Relaxed structures: IrAu2Zn5

Films of IrAu2Zn5 with (100) faces were cut to different thicknesses. Each has the bulk's composition, and bare surfaces. Indices refer to the conventional cell of the ordered crystal (I4/mmm). On the tetragonal axes of the simpler crystal in which Zn and Ir aren't told apart, (100) is of the type {110}. The in-plane lattice was held at the bulk's, and all atoms relaxed.

IrAu2Zn5 (I4/mmm), relaxed in PBEsol:
{"group": "I4/mmm", "cell": {"a": 3.985, "c": 14.524}, "sites": [["Au", "4e", 0, 0, 0.2457], ["Ir", "2a", 0, 0, 0], ["Zn", "2b", 0, 0, 0.5], ["Zn", "8g", 0, 0.5, 0.1187]]}

The (100) surface of IrAu2Zn5 (I4/mmm), 4.0 Å film, relaxed in r2SCAN (doubtful: the cells may differ in a second way, such as a distortion that only some of them made, so their differences needn't come from the stated change):
16
Lattice="14.519 0.0001 0 0 4.0177 0 0 0 14.994" pbc="T T F"
Zn 0 2.009 6.055
Au 4.175 2.009 6.15
Au 10.344 2.009 6.15
Zn 2.33 0 6.339
Zn 12.19 0 6.339
Zn 5.845 0 6.575
Zn 8.674 0 6.576
Ir 0 0 7.458
Ir 7.259 2.009 7.536
Zn 1.415 2.009 8.419
Zn 13.104 2.009 8.418
Zn 4.93 2.009 8.655
Zn 9.589 2.009 8.655
Au 3.084 0 8.844
Au 11.434 0 8.844
Zn 7.259 0 8.939

The (100) surface of IrAu2Zn5 (I4/mmm), 4.0 Å film, relaxed in PBEsol (doubtful: the cells may differ in a second way, such as a distortion that only some of them made, so their differences needn't come from the stated change):
16
Lattice="14.5286 0 0 -0.0001 3.9844 0 0 0 14.994" pbc="T T F"
Zn 0.001 1.992 5.993
Au 4.125 1.992 6.225
Au 10.403 1.992 6.225
Zn 2.321 0 6.307
Zn 12.208 0 6.307
Zn 5.799 0 6.694
Zn 8.729 0 6.695
Ir 0 0 7.413
Ir 7.264 1.992 7.581
Zn 1.465 1.992 8.3
Zn 13.063 1.992 8.299
Zn 4.943 1.992 8.687
Zn 9.585 1.992 8.687
Au 3.139 0 8.769
Au 11.389 0 8.769
Zn 7.264 0 9.001

The (100) surface of IrAu2Zn5 (I4/mmm), 6.0 Å film, relaxed in r2SCAN (doubtful: the cells may differ in a second way, such as a distortion that only some of them made, so their differences needn't come from the stated change):
24
Lattice="14.519 0.0001 0 0 4.0177 0 0 0 16.9862" pbc="T T F"
Zn 5.727 0 6.177
Zn 8.793 0 6.174
Au 3.845 2.009 6.403
Au 10.668 2.009 6.405
Zn 1.942 0 6.574
Zn 12.575 0 6.575
Zn 0.004 2.009 6.826
Ir 7.262 2.009 6.759
Ir 0 0 8.493
Au 3.739 0 8.492
Zn 7.26 0 8.493
Au 10.78 0 8.495
Zn 1.944 2.009 8.498
Zn 5.452 2.009 8.49
Zn 9.067 2.009 8.496
Zn 12.575 2.009 8.489
Ir 7.257 2.009 10.227
Zn 14.515 2.009 10.16
Zn 1.944 0 10.411
Zn 12.577 0 10.412
Au 3.851 2.009 10.581
Au 10.674 2.009 10.583
Zn 5.726 0 10.812
Zn 8.792 0 10.81

The (100) surface of IrAu2Zn5 (I4/mmm), 6.0 Å film, relaxed in PBEsol (doubtful: the cells may differ in a second way, such as a distortion that only some of them made, so their differences needn't come from the stated change):
24
Lattice="14.5286 0 0 -0.0001 3.9844 0 0 0 16.9862" pbc="T T F"
Zn 5.703 0 6.216
Zn 8.827 0 6.214
Au 3.832 1.992 6.434
Au 10.692 1.992 6.436
Zn 1.933 0 6.57
Zn 12.594 0 6.57
Zn 0.003 1.992 6.799
Ir 7.266 1.992 6.766
Ir 0 0 8.493
Au 3.725 0 8.492
Zn 7.264 0 8.493
Au 10.804 0 8.494
Zn 1.921 1.992 8.496
Zn 5.454 1.992 8.491
Zn 9.075 1.992 8.496
Zn 12.607 1.992 8.49
Ir 7.262 1.992 10.22
Zn 14.526 1.992 10.187
Zn 1.935 0 10.416
Zn 12.595 0 10.416
Au 3.837 1.992 10.551
Au 10.697 1.992 10.552
Zn 5.702 0 10.772
Zn 8.826 0 10.77

The (100) surface of IrAu2Zn5 (I4/mmm), 8.0 Å film, relaxed in r2SCAN (doubtful: the cells may differ in a second way, such as a distortion that only some of them made, so their differences needn't come from the stated change):
32
Lattice="14.519 0.0001 0 0 4.0177 0 0 0 18.9785" pbc="T T F"
Zn 0 2.009 5.628
Zn 5.917 0 6.431
Zn 8.602 0 6.431
Zn 2.616 0 6.493
Zn 11.903 0 6.493
Au 4.292 2.009 6.795
Au 10.227 2.009 6.795
Ir 0 0 7.081
Ir 7.26 2.009 7.296
Zn 1.641 2.009 7.65
Zn 12.879 2.009 7.65
Zn 7.259 0 8.848
Au 4.423 0 8.885
Au 10.095 0 8.886
Zn 1.371 0 9.347
Zn 13.148 0 9.347
Zn 5.889 2.009 9.631
Zn 8.63 2.009 9.632
Zn 0 2.009 10.13
Au 2.836 2.009 10.093
Au 11.683 2.009 10.093
Zn 5.619 0 11.328
Zn 8.9 0 11.328
Ir 0 0 11.682
Ir 7.259 2.009 11.898
Au 2.968 0 12.184
Au 11.551 0 12.184
Zn 1.343 2.009 12.548
Zn 4.643 2.009 12.486
Zn 9.876 2.009 12.486
Zn 13.176 2.009 12.548
Zn 7.259 0 13.35

The (100) surface of IrAu2Zn5 (I4/mmm), 8.0 Å film, relaxed in PBEsol (doubtful: the cells may differ in a second way, such as a distortion that only some of them made, so their differences needn't come from the stated change):
32
Lattice="14.5286 0 0 -0.0001 3.9844 0 0 0 18.9785" pbc="T T F"
Zn -0.001 1.992 5.723
Zn 2.6 0 6.515
Zn 5.926 0 6.459
Zn 8.602 0 6.459
Zn 11.928 0 6.515
Au 4.302 1.992 6.818
Au 10.225 1.992 6.817
Ir -0.001 0 7.178
Ir 7.264 1.992 7.323
Zn 1.671 1.992 7.716
Zn 12.856 1.992 7.717
Au 4.358 0 8.832
Au 10.171 0 8.831
Zn 7.264 0 8.922
Zn 1.427 0 9.404
Zn 13.101 0 9.404
Zn 5.837 1.992 9.575
Zn 8.692 1.992 9.574
Zn 0 1.992 10.056
Au 2.906 1.992 10.147
Au 11.622 1.992 10.148
Zn 5.593 0 11.263
Zn 8.937 0 11.262
Ir 0.001 0 11.656
Ir 7.265 1.992 11.8
Au 2.962 0 12.161
Au 11.568 0 12.161
Zn 1.338 1.992 12.519
Zn 4.664 1.992 12.463
Zn 9.865 1.992 12.464
Zn 13.191 1.992 12.519
Zn 7.266 0 13.256

The (100) surface of IrAu2Zn5 (I4/mmm), 10.0 Å film, relaxed in r2SCAN (doubtful: the cells may differ in a second way, such as a distortion that only some of them made, so their differences needn't come from the stated change):
40
Lattice="14.519 0.0001 0 0 4.0177 0 0 0 20.9707" pbc="T T F"
Zn 5.695 0 6.229
Zn 8.824 0 6.229
Au 3.887 2.009 6.432
Au 10.632 2.009 6.432
Zn 2.026 0 6.512
Zn 12.493 0 6.512
Zn 0 2.009 6.642
Ir 7.26 2.009 6.765
Ir 0 0 8.238
Zn 7.26 0 8.477
Zn 1.779 2.009 8.49
Zn 5.479 2.009 8.534
Zn 9.04 2.009 8.534
Zn 12.74 2.009 8.49
Au 3.639 0 8.551
Au 10.88 0 8.551
Zn 1.571 0 10.485
Zn 5.543 0 10.485
Zn 8.976 0 10.485
Zn 12.948 0 10.485
Zn 0 2.009 10.485
Au 3.584 2.009 10.485
Ir 7.26 2.009 10.485
Au 10.935 2.009 10.485
Au 3.639 0 12.42
Au 10.88 0 12.42
Zn 5.479 2.009 12.437
Zn 9.04 2.009 12.437
Zn 7.26 0 12.493
Zn 1.779 2.009 12.481
Zn 12.74 2.009 12.481
Ir 0 0 12.733
Ir 7.26 2.009 14.206
Zn 0 2.009 14.328
Zn 2.026 0 14.459
Zn 12.493 0 14.459
Au 3.887 2.009 14.539
Au 10.632 2.009 14.539
Zn 5.695 0 14.742
Zn 8.824 0 14.742

The (100) surface of IrAu2Zn5 (I4/mmm), 10.0 Å film, relaxed in PBEsol (doubtful: the cells may differ in a second way, such as a distortion that only some of them made, so their differences needn't come from the stated change):
40
Lattice="14.5286 0 0 -0.0001 3.9844 0 0 0 20.9707" pbc="T T F"
Zn 5.676 0 6.278
Zn 8.853 0 6.278
Zn 1.994 0 6.525
Zn 12.534 0 6.525
Au 3.861 1.992 6.48
Au 10.667 1.992 6.48
Zn 0 1.992 6.655
Ir 7.264 1.992 6.786
Ir 0 0 8.3
Zn 7.264 0 8.5
Zn 1.78 1.992 8.501
Zn 5.48 1.992 8.54
Zn 9.049 1.992 8.54
Zn 12.749 1.992 8.501
Au 3.617 0 8.559
Au 10.912 0 8.559
Zn 1.605 0 10.485
Zn 5.537 0 10.485
Zn 8.992 0 10.485
Zn 12.923 0 10.485
Zn 0 1.992 10.485
Au 3.624 1.992 10.485
Ir 7.264 1.992 10.485
Au 10.905 1.992 10.485
Au 3.617 0 12.412
Au 10.912 0 12.412
Zn 5.48 1.992 12.431
Zn 9.049 1.992 12.431
Zn 7.264 0 12.47
Zn 1.78 1.992 12.469
Zn 12.749 1.992 12.469
Ir 0 0 12.671
Ir 7.264 1.992 14.184
Zn 0 1.992 14.316
Zn 1.994 0 14.446
Zn 12.534 0 14.445
Au 3.861 1.992 14.491
Au 10.667 1.992 14.491
Zn 5.676 0 14.693
Zn 8.853 0 14.693
